Orthorhombic VCrC from first principles

The starting structure is Materials Project mp-1216390.

Method
VASP relaxed the atoms and the lattice in PBE, with PBE PAW potentials (C, V_pv, Cr_pv), a 520 eV cutoff, Gaussian smearing of 0.1 eV and 6×6×5 k-points along the computed cell's own vectors. The spins are collinear and spin–orbit coupling is left out, so no moment has an orbital part. An atom's moment is the part within a sphere round it, so the atoms' moments needn't add up to the cell's.

Computing times, on virtual CPUs of a shared Intel Xeon server
Method | k-points | Work | Runs | Total CPU time
PBE (VASP) | 6×6×5 | 1 cell of 12 atoms, relaxed | 6 | 2.6 h
A total includes any relaxation, mostly from another method's geometry, and further runs for band edges, spin states, other properties or references, whose cells and meshes can differ.

The PBE formation energy is against the pure elements, each relaxed by the same method, and has no fitted corrections. In a test on known compounds, such values lay typically 0.05 eV per atom from measured enthalpies, and over 0.18 in one case of ten. It doesn't show whether the crystal is stable against other compounds.

Structure
The crystal is orthorhombic (P21212). Its 12-atom cell in POSCAR format:
VCrC
1.0
4.4275 0 0
0 4.9448 0
0 0 5.6649
C V Cr
4 4 4
Direct
0 0.5 0.8834
0.5 0 0.1166
0 0 0.6286
0.5 0.5 0.3714
0.2674 0.3237 0.6399
0.2326 0.8237 0.3601
0.7674 0.1763 0.3601
0.7326 0.6763 0.6399
0.7471 0.1735 0.869
0.7529 0.6735 0.131
0.2471 0.3265 0.131
0.2529 0.8265 0.869

Spin moments in μB, in the same order of atoms:
PBE: 0.00 0.00 0.00 0.00 0.00 0.00 0.00 0.00 0.00 0.00 0.00 0.00

Results
Net spin moment of the 12-atom cell: PBE gives 0.00 μB
Formation energy: PBE gives −0.312 eV/atom
Volume: PBE gives 10.34 Å³ per atom

In PBE the state given has no atom with a moment of 0.1 μB or more, and no gap or one of under 0.1 eV. Its spins started with sizes of 2.5 μB on V and 3 μB on Cr. The crystal was first relaxed from a start with parallel spins, and two other patterns of signs were then tried at that geometry. Both ended with much the same moments as the first. An order that wasn't tried may lie lower. The relaxation kept the symmetry of the atoms and their starting spins. Any distortions of under 0.02 Å were then averaged out.